Monoclinic Pb2HgZnSe4 from first principles

Pb2HgZnSe4 was derived from Pb2CdZnSe4 (Pm; itself made from CdSe by substitution) by replacing Cd by Hg.

Our DFT code relaxed the cell in r2SCAN, with our DFT code's soft PAW datasets, plane waves to 500 eV, Gaussian smearing of 0.02 eV. A copy was also relaxed with the hybrid HSE06 (our DFT code), PBEsol (our DFT code) and the machine-learned potential PET-OMat-S.

Computing times, on virtual CPUs of a shared AMD EPYC server
Method | k-points | One run
r2SCAN (our DFT code) | 4×6×3 | 80 s on 1 CPU
r2SCAN (VASP) | 4×6×3 | not given
PBEsol (our DFT code) | 4×6×3 | 64 s on 1 CPU
GLLB-SC (GPAW) | 4×6×3 | not given
SCAN+rVV10 (VASP) | 4×6×3 | not given
HSE06 (our DFT code) | 4×6×3 | 2.3 min on 4 CPUs
B1WC (VASP) | 2×4×2 | not given
PET-OMat-S | n/a | under 1 s on 1 CPU
One run is the wall time to compute the 8-atom cell from scratch, at fixed geometry with those k-points, plus any analysis of its bands, orbitals and charges, which differs between methods.

A machine-learned potential finds that this structure, once disturbed, distorts and gains at least 30 meV per atom. Spin-orbit coupling is left out of the properties listed below, though the crystal holds Hg and Pb.

The crystal is monoclinic (Pm). Its primitive cell in POSCAR format:
Pb2HgZnSe4
1.0
6.6319 0 0.0731
0 4.1812 0
0.0815 0 9.1766
Zn Se Hg Pb
1 4 1 2
Direct
0.9977 0.5 0.1518
0.1035 0.5 0.8886
0.6174 0 0.6906
0.0879 0 0.2778
0.6245 0.5 0.1304
0.5112 0.5 0.8521
0.0428 0 0.685
0.5116 0 0.3238

Zn has 4 Se at 2.47 to 2.50 Å; Hg has 4 Se at 2.65 to 2.72 Å; Pb has 3 Se at 2.82 to 2.85 Å.

At 0 K, PET-OMat-S finds it unstable against strain.

Property | Method and value
Band gap (eV) | r2SCAN gives 1.14, HSE06 gives 1.66, PBEsol gives 0.73
Formation energy (eV/atom) | r2SCAN gives −0.497, HSE06 gives −0.493, PBEsol gives −0.352, PET-OMat-S gives −0.415
Volume per atom (Å³) | r2SCAN gives 31.80, HSE06 gives 32.26, PBEsol gives 30.62, PET-OMat-S gives 32.85
Harmonic-mean electron mass (m_e) | r2SCAN gives 0.484, HSE06 gives 0.486, PBEsol gives 0.463
Harmonic-mean hole mass (m_e) | r2SCAN gives 0.59, HSE06 gives 0.56, PBEsol gives 0.52

In r2SCAN the gap is indirect; the valence edge is mainly Se p.